Relaxed structures: Hf2Nb2VC5

Hydrostatic pressure was applied to Hf2Nb2VC5. The atoms and the lattice relaxed at each pressure.

Hf2Nb2VC5 (R3m), at 1.5 GPa, relaxed in PBEsol (VASP):
{"group": "R3m", "cell": {"a": 3.149, "c": 38.276}, "sites": [["C", "3a", 0, 0, 0.0947], ["C", "3a", 0, 0, 0.3024], ["C", "3a", 0, 0, 0.4984], ["C", "3a", 0, 0, 0.7025], ["C", "3a", 0, 0, 0.9024], ["Hf", "3a", 0, 0, 0.2], ["Hf", "3a", 0, 0, 0.7962], ["Nb", "3a", 0, 0, 0.0029], ["Nb", "3a", 0, 0, 0.6025], ["V", "3a", 0, 0, 0.3981]]}

Hf2Nb2VC5 (R3m), at 3 GPa, relaxed in PBEsol (VASP):
{"group": "R3m", "cell": {"a": 3.144, "c": 38.213}, "sites": [["C", "3a", 0, 0, 0.0946], ["C", "3a", 0, 0, 0.3024], ["C", "3a", 0, 0, 0.4984], ["C", "3a", 0, 0, 0.7025], ["C", "3a", 0, 0, 0.9024], ["Hf", "3a", 0, 0, 0.2], ["Hf", "3a", 0, 0, 0.7962], ["Nb", "3a", 0, 0, 0.0029], ["Nb", "3a", 0, 0, 0.6025], ["V", "3a", 0, 0, 0.3981]]}

Hf2Nb2VC5 (R3m), at 4.5 GPa, relaxed in PBEsol (VASP):
{"group": "R3m", "cell": {"a": 3.139, "c": 38.15}, "sites": [["C", "3a", 0, 0, 0.0976], ["C", "3a", 0, 0, 0.2975], ["C", "3a", 0, 0, 0.5016], ["C", "3a", 0, 0, 0.6976], ["C", "3a", 0, 0, 0.9054], ["Hf", "3a", 0, 0, 0.2038], ["Hf", "3a", 0, 0, 0.8], ["Nb", "3a", 0, 0, 0.3975], ["Nb", "3a", 0, 0, 0.9971], ["V", "3a", 0, 0, 0.6019]]}
